Relaxed structures: In4BAs3Sb2

In In4BAs3Sb2, a fraction x of the As atoms was replaced by P. Every composition used one cell of 10 atoms with 3 of these sites, and the atoms and the lattice relaxed.

In4BAs3Sb2 (Cm), relaxed in r2SCAN+rVV10:
{"group": "Cm", "cell": {"a": 14.07, "b": 4.209, "c": 10.383, "beta": 118.56}, "sites": [["As", "2a", 0.0004, 0, 0.77], ["As", "2a", 0.1022, 0.5, 0.1817], ["As", "2a", 0.2917, 0.5, 0.9413], ["B", "2a", 0.1013, 0.5, 0.3813], ["In", "2a", 0.1917, 0, 0.7856], ["In", "2a", 0.2965, 0.5, 0.1969], ["In", "2a", 0.4062, 0, 0.6092], ["In", "2a", 0.4991, 0.5, 0.0219], ["Sb", "2a", 0.1808, 0, 0.5063], ["Sb", "2a", 0.4299, 0, 0.3558]]}

In4BAs3Sb2 (Cm), relaxed in HSEsol:
{"group": "Cm", "cell": {"a": 13.973, "b": 4.178, "c": 10.311, "beta": 118.53}, "sites": [["As", "2a", 0.0001, 0, 0.7693], ["As", "2a", 0.1024, 0.5, 0.182], ["As", "2a", 0.292, 0.5, 0.9415], ["B", "2a", 0.1015, 0.5, 0.3822], ["In", "2a", 0.1917, 0, 0.7857], ["In", "2a", 0.2967, 0.5, 0.1971], ["In", "2a", 0.4058, 0, 0.6084], ["In", "2a", 0.4994, 0.5, 0.0219], ["Sb", "2a", 0.1805, 0, 0.5063], ["Sb", "2a", 0.4299, 0, 0.3556]]}

In4BAs2PSb2 (Cm), relaxed in PBEsol:
{"group": "Cm", "cell": {"a": 13.975, "b": 4.177, "c": 10.284, "beta": 118.51}, "sites": [["As", "2a", 0.1019, 0.5, 0.1796], ["As", "2a", 0.2906, 0.5, 0.9395], ["B", "2a", 0.1026, 0.5, 0.3814], ["In", "2a", 0.1862, 0, 0.7841], ["In", "2a", 0.2978, 0.5, 0.1982], ["In", "2a", 0.4092, 0, 0.6166], ["In", "2a", 0.4988, 0.5, 0.0158], ["P", "2a", 0.4993, 0.5, 0.7687], ["Sb", "2a", 0.1813, 0, 0.5061], ["Sb", "2a", 0.4323, 0, 0.3601]]}

In4BAs2PSb2 (Cm), relaxed in r2SCAN+rVV10:
{"group": "Cm", "cell": {"a": 13.987, "b": 4.183, "c": 10.297, "beta": 118.52}, "sites": [["As", "2a", 0.1015, 0.5, 0.1787], ["As", "2a", 0.2907, 0.5, 0.9397], ["B", "2a", 0.1023, 0.5, 0.3808], ["In", "2a", 0.1868, 0, 0.7849], ["In", "2a", 0.2974, 0.5, 0.198], ["In", "2a", 0.4096, 0, 0.6166], ["In", "2a", 0.4986, 0.5, 0.0155], ["P", "2a", 0.4997, 0.5, 0.769], ["Sb", "2a", 0.1821, 0, 0.5074], ["Sb", "2a", 0.4314, 0, 0.3594]]}

In4BAs2PSb2 (Cm), relaxed in HSE06:
{"group": "Cm", "cell": {"a": 14.025, "b": 4.189, "c": 10.324, "beta": 118.48}, "sites": [["As", "2a", 0.1018, 0.5, 0.1793], ["As", "2a", 0.2909, 0.5, 0.94], ["B", "2a", 0.1022, 0.5, 0.3811], ["In", "2a", 0.1866, 0, 0.7852], ["In", "2a", 0.2979, 0.5, 0.1985], ["In", "2a", 0.4092, 0, 0.6159], ["In", "2a", 0.4987, 0.5, 0.0152], ["P", "2a", 0.4993, 0.5, 0.7681], ["Sb", "2a", 0.1816, 0, 0.5072], ["Sb", "2a", 0.4318, 0, 0.3594]]}

In4BAs2PSb2 (Cm), relaxed in HSEsol:
{"group": "Cm", "cell": {"a": 13.894, "b": 4.15, "c": 10.229, "beta": 118.51}, "sites": [["As", "2a", 0.209, 0, 0.06], ["As", "2a", 0.3983, 0, 0.821], ["B", "2a", 0.3975, 0, 0.6183], ["In", "2a", 0.0012, 0, 0.9846], ["In", "2a", 0.0908, 0.5, 0.3841], ["In", "2a", 0.2024, 0, 0.8019], ["In", "2a", 0.3133, 0.5, 0.215], ["P", "2a", 0.0006, 0, 0.2317], ["Sb", "2a", 0.0685, 0.5, 0.6406], ["Sb", "2a", 0.3183, 0.5, 0.4926]]}

In4BAsP2Sb2 (Cm), relaxed in PBEsol:
{"group": "Cm", "cell": {"a": 13.853, "b": 4.149, "c": 10.185, "beta": 118.39}, "sites": [["As", "2a", 0.2079, 0, 0.0586], ["B", "2a", 0.3987, 0, 0.6275], ["In", "2a", 0.0892, 0.5, 0.3811], ["In", "2a", 0.208, 0, 0.8018], ["In", "2a", 0.3124, 0.5, 0.2176], ["In", "2a", 0.4971, 0.5, 0.9758], ["P", "2a", 0.3996, 0, 0.8198], ["P", "2a", 0.4986, 0.5, 0.2265], ["Sb", "2a", 0.069, 0.5, 0.6419], ["Sb", "2a", 0.3195, 0.5, 0.4993]]}

In4BAsP2Sb2 (Cm), relaxed in r2SCAN+rVV10:
{"group": "Cm", "cell": {"a": 13.873, "b": 4.157, "c": 10.201, "beta": 118.41}, "sites": [["As", "2a", 0.2921, 0.5, 0.9416], ["B", "2a", 0.1011, 0.5, 0.3721], ["In", "2a", 0.0024, 0, 0.0235], ["In", "2a", 0.1881, 0, 0.7833], ["In", "2a", 0.2919, 0.5, 0.198], ["In", "2a", 0.4111, 0, 0.6188], ["P", "2a", 0.0017, 0, 0.7735], ["P", "2a", 0.1001, 0.5, 0.1794], ["Sb", "2a", 0.1814, 0, 0.5023], ["Sb", "2a", 0.4301, 0, 0.3576]]}

In4BAsP2Sb2 (Cm), relaxed in HSE06:
{"group": "Cm", "cell": {"a": 13.906, "b": 4.162, "c": 10.223, "beta": 118.36}, "sites": [["As", "2a", 0.2923, 0.5, 0.9419], ["B", "2a", 0.101, 0.5, 0.3724], ["In", "2a", 0.0026, 0, 0.0234], ["In", "2a", 0.1879, 0, 0.7836], ["In", "2a", 0.2924, 0.5, 0.1986], ["In", "2a", 0.4107, 0, 0.618], ["P", "2a", 0.0013, 0, 0.7726], ["P", "2a", 0.1004, 0.5, 0.1799], ["Sb", "2a", 0.1808, 0, 0.502], ["Sb", "2a", 0.4306, 0, 0.3575]]}

In4BP3Sb2 (Cm), relaxed in r2SCAN:
{"group": "Cm", "cell": {"a": 13.849, "b": 4.147, "c": 10.178, "beta": 118.56}, "sites": [["B", "2a", 0.1015, 0.5, 0.3728], ["In", "2a", 0.1928, 0, 0.7912], ["In", "2a", 0.2904, 0.5, 0.1911], ["In", "2a", 0.4123, 0, 0.6182], ["In", "2a", 0.4976, 0.5, 0.022], ["P", "2a", 0.0034, 0, 0.7751], ["P", "2a", 0.0989, 0.5, 0.1782], ["P", "2a", 0.2919, 0.5, 0.9414], ["Sb", "2a", 0.1822, 0, 0.5053], ["Sb", "2a", 0.429, 0, 0.3546]]}

In4BP3Sb2 (Cm), relaxed in PBEsol:
{"group": "Cm", "cell": {"a": 13.768, "b": 4.121, "c": 10.119, "beta": 118.53}, "sites": [["B", "2a", 0.1022, 0.5, 0.3737], ["In", "2a", 0.1925, 0, 0.7902], ["In", "2a", 0.2902, 0.5, 0.1909], ["In", "2a", 0.412, 0, 0.6183], ["In", "2a", 0.4977, 0.5, 0.0229], ["P", "2a", 0.0033, 0, 0.7755], ["P", "2a", 0.0991, 0.5, 0.1788], ["P", "2a", 0.2917, 0.5, 0.941], ["Sb", "2a", 0.1815, 0, 0.5038], ["Sb", "2a", 0.4298, 0, 0.355]]}

In4BP3Sb2 (Cm), relaxed in r2SCAN+rVV10:
{"group": "Cm", "cell": {"a": 13.797, "b": 4.128, "c": 10.142, "beta": 118.55}, "sites": [["B", "2a", 0.3982, 0, 0.6267], ["In", "2a", 0.0025, 0, 0.9777], ["In", "2a", 0.0877, 0.5, 0.3817], ["In", "2a", 0.21, 0, 0.8091], ["In", "2a", 0.3073, 0.5, 0.2094], ["P", "2a", 0.2082, 0, 0.0588], ["P", "2a", 0.4011, 0, 0.8219], ["P", "2a", 0.4965, 0.5, 0.2245], ["Sb", "2a", 0.0709, 0.5, 0.6453], ["Sb", "2a", 0.3177, 0.5, 0.4948]]}

In4BP3Sb2 (Cm), relaxed in HSE06:
{"group": "Cm", "cell": {"a": 13.825, "b": 4.133, "c": 10.16, "beta": 118.5}, "sites": [["B", "2a", 0.1018, 0.5, 0.3736], ["In", "2a", 0.1926, 0, 0.7911], ["In", "2a", 0.2906, 0.5, 0.1914], ["In", "2a", 0.4119, 0, 0.6175], ["In", "2a", 0.4976, 0.5, 0.0221], ["P", "2a", 0.0031, 0, 0.7747], ["P", "2a", 0.0992, 0.5, 0.1785], ["P", "2a", 0.292, 0.5, 0.9415], ["Sb", "2a", 0.1818, 0, 0.5049], ["Sb", "2a", 0.4295, 0, 0.3546]]}

In4BP3Sb2 (Cm), relaxed in HSEsol:
{"group": "Cm", "cell": {"a": 13.702, "b": 4.095, "c": 10.072, "beta": 118.52}, "sites": [["B", "2a", 0.1021, 0.5, 0.3744], ["In", "2a", 0.1926, 0, 0.7907], ["In", "2a", 0.2903, 0.5, 0.1911], ["In", "2a", 0.4119, 0, 0.6174], ["In", "2a", 0.4977, 0.5, 0.0222], ["P", "2a", 0.0032, 0, 0.7748], ["P", "2a", 0.0991, 0.5, 0.1783], ["P", "2a", 0.292, 0.5, 0.9414], ["Sb", "2a", 0.182, 0, 0.5052], ["Sb", "2a", 0.4292, 0, 0.3545]]}
